Relaxed structures: WMoP3As

In WMoP3As, every As atom was replaced by N, Sb or Bi. Each began in the structure of WMoP3As, and the atoms and the lattice relaxed within its symmetry.

WMoP3As (Cm), relaxed in r2SCAN (VASP):
{"group": "Cm", "cell": {"a": 11.333, "b": 3.198, "c": 5.075, "beta": 90.85}, "sites": [["As", "2a", 0.2976, 0.5, 0.2978], ["Mo", "2a", 0.0914, 0.5, 0.501], ["P", "2a", 0.0682, 0, 0.1162], ["P", "2a", 0.1989, 0, 0.8034], ["P", "2a", 0.4342, 0.5, 0.6255], ["W", "2a", 0.4096, 0, 0.9901]]}

WMoP3As (Cm), relaxed in BLYP (SIESTA):
{"group": "Cm", "cell": {"a": 11.59, "b": 3.279, "c": 5.221, "beta": 90.85}, "sites": [["As", "2a", 0.2986, 0.5, 0.297], ["Mo", "2a", 0.0919, 0.5, 0.5014], ["P", "2a", 0.0668, 0, 0.1172], ["P", "2a", 0.1979, 0, 0.8024], ["P", "2a", 0.4354, 0.5, 0.6273], ["W", "2a", 0.4094, 0, 0.9886]]}

WMoP3N (Cm), relaxed in PBEsol (Quantum ESPRESSO):
{"group": "Cm", "cell": {"a": 10.885, "b": 3.065, "c": 4.676, "beta": 91.88}, "sites": [["Mo", "2a", 0.0943, 0.5, 0.4977], ["N", "2a", 0.3147, 0.5, 0.6858], ["P", "2a", 0.0675, 0, 0.8882], ["P", "2a", 0.207, 0, 0.2059], ["P", "2a", 0.4186, 0.5, 0.4126], ["W", "2a", 0.3979, 0, 0.9758]]}

WMoP3N (Cm), relaxed in BLYP (SIESTA):
{"group": "Cm", "cell": {"a": 11.253, "b": 3.167, "c": 4.826, "beta": 90.58}, "sites": [["Mo", "2a", 0.0923, 0.5, 0.4962], ["N", "2a", 0.3212, 0.5, 0.6933], ["P", "2a", 0.066, 0, 0.8856], ["P", "2a", 0.2022, 0, 0.1988], ["P", "2a", 0.4199, 0.5, 0.4127], ["W", "2a", 0.3984, 0, 0.9794]]}

WMoP3Sb (Cm), relaxed in PBEsol (Quantum ESPRESSO):
{"group": "Cm", "cell": {"a": 11.606, "b": 3.201, "c": 5.188, "beta": 92.39}, "sites": [["Mo", "2a", 0.0873, 0.5, 0.5048], ["P", "2a", 0.0682, 0, 0.1167], ["P", "2a", 0.198, 0, 0.8009], ["P", "2a", 0.4398, 0.5, 0.6373], ["Sb", "2a", 0.2916, 0.5, 0.2934], ["W", "2a", 0.415, 0, 0.9809]]}

WMoP3Sb (Cm), relaxed in BLYP (SIESTA):
{"group": "Cm", "cell": {"a": 11.965, "b": 3.313, "c": 5.387, "beta": 91.96}, "sites": [["Mo", "2a", 0.0884, 0.5, 0.5051], ["P", "2a", 0.0658, 0, 0.1152], ["P", "2a", 0.1942, 0, 0.8], ["P", "2a", 0.441, 0.5, 0.6392], ["Sb", "2a", 0.2951, 0.5, 0.2956], ["W", "2a", 0.4155, 0, 0.9789]]}

WMoP3Bi (Cm), relaxed in PBEsol (Quantum ESPRESSO):
{"group": "Cm", "cell": {"a": 11.801, "b": 3.224, "c": 5.255, "beta": 93.18}, "sites": [["Bi", "2a", 0.2901, 0.5, 0.2918], ["Mo", "2a", 0.0857, 0.5, 0.5072], ["P", "2a", 0.0668, 0, 0.1165], ["P", "2a", 0.1956, 0, 0.7996], ["P", "2a", 0.4436, 0.5, 0.6428], ["W", "2a", 0.4183, 0, 0.9762]]}

WMoP3Bi (Cm), relaxed in BLYP (SIESTA):
{"group": "Cm", "cell": {"a": 12.274, "b": 3.326, "c": 5.459, "beta": 92.65}, "sites": [["Bi", "2a", 0.2934, 0.5, 0.2938], ["Mo", "2a", 0.0864, 0.5, 0.5081], ["P", "2a", 0.0649, 0, 0.1148], ["P", "2a", 0.1901, 0, 0.7972], ["P", "2a", 0.4444, 0.5, 0.6445], ["W", "2a", 0.4209, 0, 0.9755]]}

WMoP3Sb (Cm), held on the lattice of WMoP3As, relaxed in r2SCAN (VASP):
{"group": "Cm", "cell": {"a": 11.333, "b": 3.199, "c": 5.074, "beta": 90.83}, "sites": [["Mo", "2a", 0.0865, 0.5, 0.5044], ["P", "2a", 0.0693, 0, 0.1176], ["P", "2a", 0.1992, 0, 0.8009], ["P", "2a", 0.4376, 0.5, 0.6365], ["Sb", "2a", 0.2918, 0.5, 0.2931], ["W", "2a", 0.4155, 0, 0.9814]]}

WMoP3Sb (Cm), held on the lattice of WMoP3As, relaxed in PBEsol (Quantum ESPRESSO):
{"group": "Cm", "cell": {"a": 11.279, "b": 3.164, "c": 5.039, "beta": 90.91}, "sites": [["Mo", "2a", 0.0859, 0.5, 0.5058], ["P", "2a", 0.0701, 0, 0.1193], ["P", "2a", 0.2014, 0, 0.7994], ["P", "2a", 0.4369, 0.5, 0.6352], ["Sb", "2a", 0.2899, 0.5, 0.2918], ["W", "2a", 0.4158, 0, 0.9825]]}

WMoP3Sb (Cm), held on the lattice of WMoP3As, relaxed in BLYP (SIESTA):
{"group": "Cm", "cell": {"a": 11.593, "b": 3.279, "c": 5.22, "beta": 90.84}, "sites": [["Mo", "2a", 0.0871, 0.5, 0.5045], ["P", "2a", 0.0678, 0, 0.1183], ["P", "2a", 0.1979, 0, 0.7999], ["P", "2a", 0.4387, 0.5, 0.6374], ["Sb", "2a", 0.2932, 0.5, 0.2941], ["W", "2a", 0.4153, 0, 0.9798]]}
